Relaxed structures: SbTaAs2Cl2

In SbTaAs2Cl2, every As atom was replaced by P or Bi. Each began in the structure of SbTaAs2Cl2, and the atoms and the lattice relaxed within its symmetry.

SbTaP2Cl2 (P-6m2), held on the lattice of SbTaAs2Cl2, relaxed in PBE+D3(BJ) (GPAW):
{"group": "P-6m2", "cell": {"a": 3.274, "c": 13.443}, "sites": [["Cl", "2h", "1/3", "2/3", 0.1588], ["P", "2i", "2/3", "1/3", 0.3761], ["Sb", "1a", 0, 0, 0], ["Ta", "1b", 0, 0, 0.5]]}
